Relaxed structures: Ca4La

One point defect at a time was put into Ca4La: Ca vacancy (next to 12 Ca); Ca vacancy (next to 9 Ca and 3 La); La vacancy. The perfect cell has 35 atoms. Its lattice was held, and the atoms relaxed.

Ca4La (R-3m), relaxed in PBEsol:
{"group": "R-3m", "cell": {"a": 3.778, "c": 47.16}, "sites": [["Ca", "6c", 0, 0, 0.2001], ["Ca", "6c", 0, 0, 0.399], ["La", "3a", 0, 0, 0]]}

A neutral Ca vacancy (next to 12 Ca) in Ca4La (R-3m), 35-atom cell, relaxed in r2SCAN:
{"group": "R3", "cell": {"a": 10.203, "c": 48.802}, "sites": [["Ca", "3a", 0, 0, 0.1128], ["Ca", "3a", 0, 0, 0.314], ["Ca", "3a", 0, 0, 0.5146], ["Ca", "9b", 0.0474, 0.8081, 0.7813], ["Ca", "9b", 0.0479, 0.8087, 0.5813], ["Ca", "9b", 0.0514, 0.8132, 0.9808], ["Ca", "9b", 0.0523, 0.8138, 0.1805], ["Ca", "9b", 0.1401, 0.4287, 0.1134], ["Ca", "9b", 0.1412, 0.428, 0.9142], ["Ca", "9b", 0.1435, 0.4285, 0.5147], ["Ca", "9b", 0.1491, 0.4282, 0.3156], ["La", "3a", 0, 0, 0.7161], ["La", "9b", 0.0339, 0.8036, 0.3813], ["La", "9b", 0.1576, 0.4283, 0.713]]}

A neutral Ca vacancy (next to 12 Ca) in Ca4La (R-3m), 35-atom cell, relaxed in PBEsol:
{"group": "R3", "cell": {"a": 9.996, "c": 47.16}, "sites": [["Ca", "3a", 0, 0, 0.0292], ["Ca", "3a", 0, 0, 0.2289], ["Ca", "3a", 0, 0, 0.8269], ["Ca", "9b", 0.0484, 0.8086, 0.2955], ["Ca", "9b", 0.0486, 0.8096, 0.4948], ["Ca", "9b", 0.0486, 0.8115, 0.6958], ["Ca", "9b", 0.0519, 0.8136, 0.8948], ["Ca", "9b", 0.1416, 0.4293, 0.8275], ["Ca", "9b", 0.1419, 0.4274, 0.6287], ["Ca", "9b", 0.1442, 0.4294, 0.2289], ["Ca", "9b", 0.1476, 0.4284, 0.0299], ["La", "3a", 0, 0, 0.4296], ["La", "9b", 0.044, 0.807, 0.0955], ["La", "9b", 0.1438, 0.4277, 0.4277]]}

A neutral Ca vacancy (next to 9 Ca and 3 La) in Ca4La (R-3m), 35-atom cell, relaxed in r2SCAN:
{"group": "R3", "cell": {"a": 10.203, "c": 48.802}, "sites": [["Ca", "3a", 0, 0, 0.1709], ["Ca", "3a", 0, 0, 0.3713], ["Ca", "3a", 0, 0, 0.7725], ["Ca", "9b", 0.0461, 0.8085, 0.4383], ["Ca", "9b", 0.0474, 0.81, 0.0377], ["Ca", "9b", 0.0481, 0.8079, 0.8392], ["Ca", "9b", 0.0486, 0.8086, 0.6373], ["Ca", "9b", 0.1403, 0.4304, 0.1717], ["Ca", "9b", 0.1427, 0.4276, 0.7709], ["Ca", "9b", 0.1445, 0.4268, 0.9714], ["Ca", "9b", 0.1472, 0.4283, 0.3716], ["La", "3a", 0, 0, 0.5718], ["La", "9b", 0.07, 0.8363, 0.2377], ["La", "9b", 0.1399, 0.439, 0.5719]]}

A neutral Ca vacancy (next to 9 Ca and 3 La) in Ca4La (R-3m), 35-atom cell, relaxed in PBEsol:
{"group": "R3", "cell": {"a": 9.996, "c": 47.16}, "sites": [["Ca", "3a", 0, 0, 0.3436], ["Ca", "3a", 0, 0, 0.7433], ["Ca", "3a", 0, 0, 0.9422], ["Ca", "9b", 0.0463, 0.8091, 0.0098], ["Ca", "9b", 0.0479, 0.8079, 0.2087], ["Ca", "9b", 0.0481, 0.811, 0.609], ["Ca", "9b", 0.0487, 0.8095, 0.4108], ["Ca", "9b", 0.142, 0.4297, 0.744], ["Ca", "9b", 0.1427, 0.4259, 0.5418], ["Ca", "9b", 0.1429, 0.4281, 0.3425], ["Ca", "9b", 0.1467, 0.4282, 0.943], ["La", "3a", 0, 0, 0.1435], ["La", "9b", 0.0544, 0.816, 0.809], ["La", "9b", 0.1463, 0.432, 0.1432]]}

A neutral La vacancy in Ca4La (R-3m), 35-atom cell, relaxed in r2SCAN:
{"group": "R-3", "cell": {"a": 10.203, "c": 48.802}, "sites": [["Ca", "6c", 0, 0, 0.1987], ["Ca", "6c", 0, 0, 0.4006], ["Ca", "18f", 0.046, 0.8074, 0.467], ["Ca", "18f", 0.0478, 0.8085, 0.0647], ["Ca", "18f", 0.0484, 0.81, 0.8679], ["Ca", "18f", 0.0485, 0.8126, 0.2668], ["La", "18f", 0.0261, 0.812, 0.6658]]}

A neutral La vacancy in Ca4La (R-3m), 35-atom cell, relaxed in PBEsol:
{"group": "R-3", "cell": {"a": 9.996, "c": 47.16}, "sites": [["Ca", "6c", 0, 0, 0.1988], ["Ca", "6c", 0, 0, 0.4001], ["Ca", "18f", 0.0457, 0.807, 0.4668], ["Ca", "18f", 0.0476, 0.8093, 0.0638], ["Ca", "18f", 0.0484, 0.8102, 0.8681], ["Ca", "18f", 0.0489, 0.8126, 0.2673], ["La", "18f", 0.0292, 0.8137, 0.666]]}
